Relaxed structures: Ti6Ge2Si

In Ti6Ge2Si, every Si atom was replaced by Ta or Pt. Each began in the structure of Ti6Ge2Si, and the atoms and the lattice relaxed within its symmetry.

Ti6Ge2Si (P-62m), relaxed in r2SCAN (our DFT code):
{"group": "P-62m", "cell": {"a": 6.885, "c": 3.518}, "sites": [["Ge", "2c", "1/3", "2/3", 0], ["Si", "1b", 0, 0, 0.5], ["Ti", "3f", 0, 0.7467, 0], ["Ti", "3g", 0, 0.3994, 0.5]]}

Ti6Ge2Si (P-62m), relaxed in r2SCAN-L (VASP):
{"group": "P-62m", "cell": {"a": 6.887, "c": 3.519}, "sites": [["Ge", "2c", "1/3", "2/3", 0], ["Si", "1b", 0, 0, 0.5], ["Ti", "3f", 0, 0.7467, 0], ["Ti", "3g", 0, 0.3988, 0.5]]}

Ti6Ge2Si (P-62m), relaxed in HSE06 (our DFT code):
{"group": "P-62m", "cell": {"a": 6.855, "c": 3.509}, "sites": [["Ge", "2c", "1/3", "2/3", 0], ["Si", "1b", 0, 0, 0.5], ["Ti", "3f", 0, 0.7475, 0], ["Ti", "3g", 0, 0.3996, 0.5]]}

Ti6Ge2Si (P-62m), relaxed in HISS+SOC (our DFT code):
{"group": "P-62m", "cell": {"a": 6.809, "c": 3.516}, "sites": [["Ge", "2c", "1/3", "2/3", 0], ["Si", "1b", 0, 0, 0.5], ["Ti", "3f", 0, 0.7483, 0], ["Ti", "3g", 0, 0.4002, 0.5]]}

Ti6Ge2Si (P-62m), relaxed in WC (SIESTA):
{"group": "P-62m", "cell": {"a": 6.865, "c": 3.488}, "sites": [["Ge", "2c", "1/3", "2/3", 0], ["Si", "1b", 0, 0, 0.5], ["Ti", "3f", 0, 0.7458, 0], ["Ti", "3g", 0, 0.399, 0.5]]}

Ti6Ge2Ta (P-62m), relaxed in PBEsol (our DFT code):
{"group": "P-62m", "cell": {"a": 6.957, "c": 3.549}, "sites": [["Ge", "2c", "1/3", "2/3", 0], ["Ta", "1b", 0, 0, 0.5], ["Ti", "3f", 0, 0.7403, 0], ["Ti", "3g", 0, 0.4129, 0.5]]}

Ti6Ge2Ta (P-62m), relaxed in r2SCAN-L (VASP):
{"group": "P-62m", "cell": {"a": 6.957, "c": 3.676}, "sites": [["Ge", "2c", "1/3", "2/3", 0], ["Ta", "1b", 0, 0, 0.5], ["Ti", "3f", 0, 0.7425, 0], ["Ti", "3g", 0, 0.4156, 0.5]]}

Ti6Ge2Ta (P-62m), relaxed in HISS+SOC (our DFT code):
{"group": "P-62m", "cell": {"a": 6.818, "c": 3.764}, "sites": [["Ge", "2c", "1/3", "2/3", 0], ["Ta", "1b", 0, 0, 0.5], ["Ti", "3f", 0, 0.7479, 0], ["Ti", "3g", 0, 0.4214, 0.5]]}

Ti6Ge2Ta (P-62m), relaxed in WC (SIESTA):
{"group": "P-62m", "cell": {"a": 6.964, "c": 3.568}, "sites": [["Ge", "2c", "1/3", "2/3", 0], ["Ta", "1b", 0, 0, 0.5], ["Ti", "3f", 0, 0.741, 0], ["Ti", "3g", 0, 0.4132, 0.5]]}

Ti6Ge2Pt (P-62m), relaxed in PBEsol (our DFT code):
{"group": "P-62m", "cell": {"a": 7.154, "c": 3.254}, "sites": [["Ge", "2c", "1/3", "2/3", 0], ["Pt", "1b", 0, 0, 0.5], ["Ti", "3f", 0, 0.7302, 0], ["Ti", "3g", 0, 0.4063, 0.5]]}

Ti6Ge2Pt (P-62m), relaxed in r2SCAN-L (VASP):
{"group": "P-62m", "cell": {"a": 7.203, "c": 3.303}, "sites": [["Ge", "2c", "1/3", "2/3", 0], ["Pt", "1b", 0, 0, 0.5], ["Ti", "3f", 0, 0.7309, 0], ["Ti", "3g", 0, 0.4065, 0.5]]}

Ti6Ge2Pt (P-62m), relaxed in HSE06 (our DFT code):
{"group": "P-62m", "cell": {"a": 7.207, "c": 3.25}, "sites": [["Ge", "2c", "1/3", "2/3", 0], ["Pt", "1b", 0, 0, 0.5], ["Ti", "3f", 0, 0.7324, 0], ["Ti", "3g", 0, 0.4054, 0.5]]}

Ti6Ge2Pt (P-62m), relaxed in HISS+SOC (our DFT code):
{"group": "P-62m", "cell": {"a": 7.189, "c": 3.227}, "sites": [["Ge", "2c", "1/3", "2/3", 0], ["Pt", "1b", 0, 0, 0.5], ["Ti", "3f", 0, 0.7327, 0], ["Ti", "3g", 0, 0.4046, 0.5]]}

Ti6Ge2Pt (P-62m), relaxed in WC (SIESTA):
{"group": "P-62m", "cell": {"a": 7.173, "c": 3.262}, "sites": [["Ge", "2c", "1/3", "2/3", 0], ["Pt", "1b", 0, 0, 0.5], ["Ti", "3f", 0, 0.7304, 0], ["Ti", "3g", 0, 0.4055, 0.5]]}

Ti6Ge2Pt (P-62m), held on the lattice of Ti6Ge2Si, relaxed in r2SCAN (our DFT code):
{"group": "P-62m", "cell": {"a": 6.885, "c": 3.519}, "sites": [["Ge", "2c", "1/3", "2/3", 0], ["Pt", "1b", 0, 0, 0.5], ["Ti", "3f", 0, 0.7382, 0], ["Ti", "3g", 0, 0.4134, 0.5]]}

Ti6Ge2Pt (P-62m), held on the lattice of Ti6Ge2Si, relaxed in PBEsol (our DFT code):
{"group": "P-62m", "cell": {"a": 6.853, "c": 3.472}, "sites": [["Ge", "2c", "1/3", "2/3", 0], ["Pt", "1b", 0, 0, 0.5], ["Ti", "3f", 0, 0.7364, 0], ["Ti", "3g", 0, 0.4129, 0.5]]}

Ti6Ge2Pt (P-62m), held on the lattice of Ti6Ge2Si, relaxed in r2SCAN-L (VASP):
{"group": "P-62m", "cell": {"a": 6.887, "c": 3.519}, "sites": [["Ge", "2c", "1/3", "2/3", 0], ["Pt", "1b", 0, 0, 0.5], ["Ti", "3f", 0, 0.7371, 0], ["Ti", "3g", 0, 0.4133, 0.5]]}

Ti6Ge2Pt (P-62m), held on the lattice of Ti6Ge2Si, relaxed in HISS+SOC (our DFT code):
{"group": "P-62m", "cell": {"a": 6.809, "c": 3.515}, "sites": [["Ge", "2c", "1/3", "2/3", 0], ["Pt", "1b", 0, 0, 0.5], ["Ti", "3f", 0, 0.7404, 0], ["Ti", "3g", 0, 0.4131, 0.5]]}

Ti6Ge2Pt (P-62m), held on the lattice of Ti6Ge2Si, relaxed in WC (SIESTA):
{"group": "P-62m", "cell": {"a": 6.865, "c": 3.488}, "sites": [["Ge", "2c", "1/3", "2/3", 0], ["Pt", "1b", 0, 0, 0.5], ["Ti", "3f", 0, 0.7368, 0], ["Ti", "3g", 0, 0.4126, 0.5]]}
